Trigonal Ti4NbCN4 from first principles

The starting structure is that of TiN (Fm-3m), with 1/5 of the Ti replaced by Nb and 1/5 of the N replaced by C in one ordered arrangement.

We optimised the atoms and lattice with plane-wave r2SCAN in VASP, keeping the symmetry. For comparison we relaxed it with PBEsol (VASP) and the machine-learned potential MACE-MPA-0.

Computing times, on virtual CPUs of a shared AMD EPYC server
Method | k-points | One run
r2SCAN (VASP) | 12×12×12 | 3.4 min on 12 CPUs
PBEsol (VASP) | 12×12×12 | 2.9 min on 8 CPUs
MACE-MPA-0 | n/a | under 1 s on 1 CPU
One run is the wall time to compute the 10-atom cell from scratch, at fixed geometry with those k-points, plus any analysis of its bands, orbitals and charges, which differs between methods.

The formation energy's elemental references include diamond-cubic C. The density of states is a broadened average over interpolated bands, and can be 20% or more from the value at the Fermi level itself.

The crystal is trigonal, R3m (No. 160, hexagonal axes), with a = 3.025 Å, c = 37.453 Å. Its sites are C 3a (0, 0, 0.6989); N 3a (0, 0, 0.2989), 3a (0, 0, 0.9008), 3a (0, 0, 0.5034), 3a (0, 0, 0.0983); Ti 3a (0, 0, 0.9994), 3a (0, 0, 0.6001), 3a (0, 0, 0.2013), 3a (0, 0, 0.3982); Nb 3a (0, 0, 0.8007).

Method | Formation energy (eV/atom) | Volume per atom (Å³) | Bulk modulus (GPa) | Density of states at E_F (states/eV per atom)
r2SCAN | −1.648 | 9.89 | n/a | 0.39
PBEsol | −1.618 | 9.67 | n/a | 0.39
MACE-MPA-0 | −1.471 | 9.91 | 277 | n/a

It has no band gap in r2SCAN, and the states at the Fermi level are mainly Ti d. The tight-binding model GFN1-xTB disagrees on the volume per atom, giving 8.72 Å³.

At 0 K, MACE-MPA-0 finds no imaginary vibration in a supercell of 40 atoms.